Crystal record: Hf2TiVO8 (P2)

The starting structure is that of TiO2 (Pbcn), with 1/2 of the Ti replaced by Hf and 1/4 of the Ti replaced by V in one ordered arrangement.

VASP relaxed the cell in PBEsol, with PBE PAW potentials (O, Ti_sv, V_sv, Hf_pv), a 520 eV cutoff, Gaussian smearing of 0.1 eV. That geometry also served for r2SCAN (VASP). A copy was also relaxed with the machine-learned potential SevenNet-l3i5.

Computing times, on virtual CPUs of a shared server
Method | k-points | One run
PBEsol (VASP) | 6×6×6 | 3.3 min on 6 CPUs
r2SCAN (VASP) | 6×6×6 | 4 min on 12 CPUs
SevenNet-l3i5 | n/a | 1 s on 1 CPU
One run is the wall time to compute the 12-atom cell from scratch, at fixed geometry with those k-points, plus any analysis of its bands, orbitals and charges, which differs between methods.

The spins were started parallel, and another order may lie lower. A review of the runs doubts the volume per atom from SevenNet-l3i5, as this method may have relaxed the cell to another structure than the given one.

The crystal is monoclinic (P2). Its primitive cell in extended XYZ format, in Å:
12
Lattice="4.8468 0 0.3061 0 5.0819 0 0.3339 0 4.9812" pbc="T T T"
O 3.858 2.851 3.879
O 1.369 4.701 3.33
O 3.812 4.701 1.958
O 1.323 2.851 1.408
O 3.719 2.239 1.409
O 1.19 0.362 0.844
O 3.991 0.362 4.443
O 1.461 2.239 3.878
Ti 2.423 1.546 0.153
V 2.59 3.556 2.644
Hf 0 3.868 0
Hf 0.167 1.216 2.491

Band gap (eV): PBEsol gives 0.11, r2SCAN gives 0.68
Formation energy (eV/atom): PBEsol gives −3.216
Spin moment per atom (μB): PBEsol gives 0.08, r2SCAN gives 0.08
Volume per atom (Å³): PBEsol gives 10.18, SevenNet-l3i5 gives 11.27

The PBEsol gap is so narrow that the bands may be crossed or inverted.

At 0 K, SevenNet-l3i5 finds it unstable, with imaginary vibration at the zone centre (down to 105i cm⁻¹).